Relaxed structures: TiSi

The outermost plane of Si on both faces of a (010) film of TiSi was replaced by C, Al or Cu. The film has 16 atoms in its cell. They relaxed, at the in-plane lattice that an earlier step gave it.

A (010) film of TiSi, about 7 Å thick, relaxed in PBE:
16
Lattice="5.0084 0 0 0 6.532 0 0 0 18.4745" pbc="T T F"
Si 3.031 0.236 6.397
Si 4.482 3.502 6.397
Ti 0.548 1.113 6.678
Ti 1.956 4.379 6.678
Ti 3.141 2.097 8.264
Si 0.727 2.974 8.35
Ti 4.371 5.363 8.264
Si 1.777 6.24 8.35
Si 3.232 0.292 10.125
Si 4.281 3.558 10.125
Ti 0.637 1.169 10.21
Ti 1.867 4.435 10.21
Ti 3.052 2.153 11.796
Ti 4.46 5.419 11.796
Si 0.526 3.03 12.078
Si 1.978 6.296 12.078

A (010) film of TiSi, about 7 Å thick, with C for the outermost Si, relaxed in PBE:
16
Lattice="5.0084 0 0 0 6.532 0 0 0 18.6813" pbc="T T F"
Ti 4.919 1.177 6.859
Ti 2.593 4.443 6.859
C 3.239 0.077 7.09
C 4.273 3.343 7.09
Si 0.741 3.079 8.285
Si 1.763 6.345 8.285
Ti 3.129 2.038 8.499
Ti 4.383 5.304 8.499
Ti 0.625 1.228 10.183
Ti 1.879 4.494 10.183
Si 3.245 0.187 10.397
Si 4.267 3.453 10.397
C 0.735 3.189 11.592
C 1.769 6.455 11.592
Ti 2.415 2.089 11.823
Ti 0.089 5.355 11.823

A (010) film of TiSi, about 7 Å thick, with Al for the outermost Si, relaxed in PBE:
16
Lattice="5.0084 0 0 0 6.532 0 0 0 18.6813" pbc="T T F"
Al 3.433 0.096 6.263
Al 4.079 3.362 6.263
Ti 0.929 1.27 6.624
Ti 1.575 4.536 6.624
Si 0.646 3.022 8.381
Si 1.858 6.288 8.381
Ti 3.104 2.094 8.487
Ti 4.409 5.36 8.487
Ti 0.6 1.172 10.194
Ti 1.904 4.438 10.194
Si 3.15 0.244 10.3
Si 4.362 3.51 10.3
Ti 3.434 1.996 12.057
Ti 4.079 5.262 12.057
Al 0.929 3.17 12.418
Al 1.575 6.436 12.418

A (010) film of TiSi, about 7 Å thick, with Cu for the outermost Si, spin-polarized, relaxed in PBE:
16
Lattice="5.0084 0 0 0 6.532 0 0 0 18.6813" pbc="T T F"
Cu 3.169 0.25 6.487
Cu 4.343 3.516 6.487
Ti 0.578 1.128 6.786
Ti 1.926 4.394 6.786
Ti 3.145 2.11 8.435
Si 0.7 3 8.422
Ti 4.368 5.376 8.435
Si 1.804 6.266 8.422
Ti 0.641 1.156 10.247
Ti 1.864 4.422 10.247
Si 3.204 0.266 10.259
Si 4.308 3.532 10.259
Ti 3.082 2.138 11.895
Ti 4.43 5.404 11.895
Cu 0.665 3.016 12.194
Cu 1.839 6.282 12.194
